Relaxed structures: LaMnZn2

In LaMnZn2, the spins of the Mn atoms were started parallel, alternating in sign from one plane of Mn to the next, or absent. Indices refer to the conventional cell of the ordered crystal (P4/mmm). The atoms, the lattice and the sizes of the moments relaxed in each state.

LaMnZn2 (P4/mmm), spins ferromagnetic, unstable to distortion according to a learned potential, relaxed in PBEsol (VASP):
{"group": "P4/mmm", "cell": {"a": 3.196, "c": 7.17}, "sites": [["La", "1b", 0, 0, 0.5], ["Mn", "1a", 0, 0, 0], ["Zn", "2h", 0.5, 0.5, 0.1839]]}

LaMnZn2 (P4/mmm), spins alternating (001) planes, relaxed in PBEsol (VASP):
{"group": "P4/mmm", "cell": {"a": 3.207, "c": 7.155}, "sites": [["La", "1b", 0, 0, 0.5], ["Mn", "1a", 0, 0, 0], ["Zn", "2h", 0.5, 0.5, 0.1847]]}

LaMnZn2 (started in P4/mmm), spins alternating (100) planes, relaxed in PBEsol (VASP):
{"group": "Pmmm", "cell": {"a": 3.184, "b": 3.204, "c": 7.203}, "sites": [["La", "1c", 0, 0, 0.5], ["Mn", "1a", 0, 0, 0], ["Zn", "2t", 0.5, 0.5, 0.1832]]}

LaMnZn2 (P4/mmm), spins alternating (110) planes, relaxed in PBEsol (VASP):
{"group": "P4/mmm", "cell": {"a": 3.216, "c": 7.129}, "sites": [["La", "1b", 0, 0, 0.5], ["Mn", "1a", 0, 0, 0], ["Zn", "2h", 0.5, 0.5, 0.1857]]}

LaMnZn2 (P4/mmm), no spin, relaxed in PBEsol (VASP):
{"group": "P4/mmm", "cell": {"a": 3.147, "c": 6.953}, "sites": [["La", "1b", 0, 0, 0.5], ["Mn", "1a", 0, 0, 0], ["Zn", "2h", 0.5, 0.5, 0.1775]]}
